Relaxed structures: Sr4As2Te

One point defect at a time was put into Sr4As2Te: As vacancy; Te-on-As antisite. The perfect cell has 28 atoms. Its lattice was held, and the atoms relaxed.

Sr4As2Te (I41/amd), relaxed in r2SCAN+rVV10:
{"group": "I4_1/amd", "origin": 2, "cell": {"a": 9.339, "c": 13.191}, "sites": [["As", "8d", 0, 0, 0.5], ["Sr", "16h", 0, 0.0336, 0.2665], ["Te", "4a", 0, 0.25, 0.875]]}

A neutral As vacancy in Sr4As2Te (I41/amd), 28-atom cell, spin-polarized, relaxed in r2SCAN:
{"group": "P2/m", "cell": {"a": 9.382, "b": 9.382, "c": 13.241, "beta": 90.0}, "sites": [["As", "1a", 0, 0, 0], ["As", "1f", 0, 0.5, 0.5], ["As", "1h", 0.5, 0.5, 0.5], ["As", "4o", 0.2555, 0.2484, 0.7547], ["Sr", "2m", 0.0331, 0, 0.7654], ["Sr", "2m", 0.4731, 0, 0.7598], ["Sr", "2n", 0.0375, 0.5, 0.7343], ["Sr", "2n", 0.4713, 0.5, 0.7342], ["Sr", "4o", 0.2475, 0.2161, 0.9862], ["Sr", "4o", 0.2504, 0.2842, 0.5186], ["Te", "2m", 0.2456, 0, 0.3811], ["Te", "2n", 0.2451, 0.5, 0.1237]]}

A neutral As vacancy in Sr4As2Te (I41/amd), 28-atom cell, spin-polarized, relaxed in PBEsol:
{"group": "P2/m", "cell": {"a": 9.285, "b": 9.285, "c": 13.074, "beta": 90.0}, "sites": [["As", "1a", 0, 0, 0], ["As", "1f", 0, 0.5, 0.5], ["As", "1h", 0.5, 0.5, 0.5], ["As", "4o", 0.2541, 0.2487, 0.7531], ["Sr", "2m", 0.0334, 0, 0.7638], ["Sr", "2m", 0.4675, 0, 0.7608], ["Sr", "2n", 0.0355, 0.5, 0.7339], ["Sr", "2n", 0.4702, 0.5, 0.7338], ["Sr", "4o", 0.2447, 0.2202, 0.9841], ["Sr", "4o", 0.2504, 0.2838, 0.5163], ["Te", "2m", 0.2493, 0, 0.3765], ["Te", "2n", 0.2469, 0.5, 0.1246]]}

A neutral As vacancy in Sr4As2Te (I41/amd), 28-atom cell, spin-polarized, relaxed in r2SCAN+rVV10:
{"group": "P2/m", "cell": {"a": 9.339, "b": 9.339, "c": 13.191, "beta": 90.0}, "sites": [["As", "1a", 0, 0, 0], ["As", "1f", 0, 0.5, 0.5], ["As", "1h", 0.5, 0.5, 0.5], ["As", "4o", 0.2559, 0.2483, 0.7548], ["Sr", "2m", 0.033, 0, 0.7653], ["Sr", "2m", 0.474, 0, 0.7601], ["Sr", "2n", 0.0374, 0.5, 0.7345], ["Sr", "2n", 0.4722, 0.5, 0.7343], ["Sr", "4o", 0.2482, 0.216, 0.9864], ["Sr", "4o", 0.2504, 0.2838, 0.5187], ["Te", "2m", 0.2452, 0, 0.3811], ["Te", "2n", 0.2447, 0.5, 0.1235]]}

A neutral Te-on-As antisite in Sr4As2Te (I41/amd), 28-atom cell, relaxed in r2SCAN:
{"group": "P2/m", "cell": {"a": 9.382, "b": 9.382, "c": 13.241, "beta": 90.0}, "sites": [["As", "1a", 0, 0, 0], ["As", "1f", 0, 0.5, 0.5], ["As", "1h", 0.5, 0.5, 0.5], ["As", "4o", 0.2481, 0.2506, 0.7494], ["Sr", "2m", 0.03, 0, 0.7646], ["Sr", "2m", 0.4589, 0, 0.751], ["Sr", "2n", 0.0318, 0.5, 0.731], ["Sr", "2n", 0.4662, 0.5, 0.733], ["Sr", "4o", 0.2348, 0.2267, 0.9798], ["Sr", "4o", 0.2493, 0.2851, 0.5156], ["Te", "1d", 0.5, 0, 0], ["Te", "2m", 0.2508, 0, 0.3779], ["Te", "2n", 0.2489, 0.5, 0.1255]]}

A neutral Te-on-As antisite in Sr4As2Te (I41/amd), 28-atom cell, relaxed in PBEsol:
{"group": "P2/m", "cell": {"a": 9.285, "b": 9.285, "c": 13.074, "beta": 90.0}, "sites": [["As", "1a", 0, 0, 0], ["As", "1f", 0, 0.5, 0.5], ["As", "1h", 0.5, 0.5, 0.5], ["As", "4o", 0.2482, 0.2506, 0.7495], ["Sr", "2m", 0.03, 0, 0.7641], ["Sr", "2m", 0.4592, 0, 0.7506], ["Sr", "2n", 0.0317, 0.5, 0.7316], ["Sr", "2n", 0.4664, 0.5, 0.7335], ["Sr", "4o", 0.235, 0.2267, 0.9804], ["Sr", "4o", 0.2494, 0.2849, 0.5151], ["Te", "1d", 0.5, 0, 0], ["Te", "2m", 0.2506, 0, 0.3779], ["Te", "2n", 0.2491, 0.5, 0.1258]]}

A neutral Te-on-As antisite in Sr4As2Te (I41/amd), 28-atom cell, relaxed in r2SCAN+rVV10:
{"group": "P2/m", "cell": {"a": 9.339, "b": 9.339, "c": 13.191, "beta": 90.0}, "sites": [["As", "1a", 0, 0, 0], ["As", "1f", 0, 0.5, 0.5], ["As", "1h", 0.5, 0.5, 0.5], ["As", "4o", 0.2482, 0.2506, 0.7495], ["Sr", "2m", 0.0297, 0, 0.7646], ["Sr", "2m", 0.4596, 0, 0.751], ["Sr", "2n", 0.0314, 0.5, 0.7311], ["Sr", "2n", 0.4666, 0.5, 0.733], ["Sr", "4o", 0.235, 0.2271, 0.9799], ["Sr", "4o", 0.2493, 0.2847, 0.5156], ["Te", "1d", 0.5, 0, 0], ["Te", "2m", 0.2505, 0, 0.378], ["Te", "2n", 0.249, 0.5, 0.1257]]}
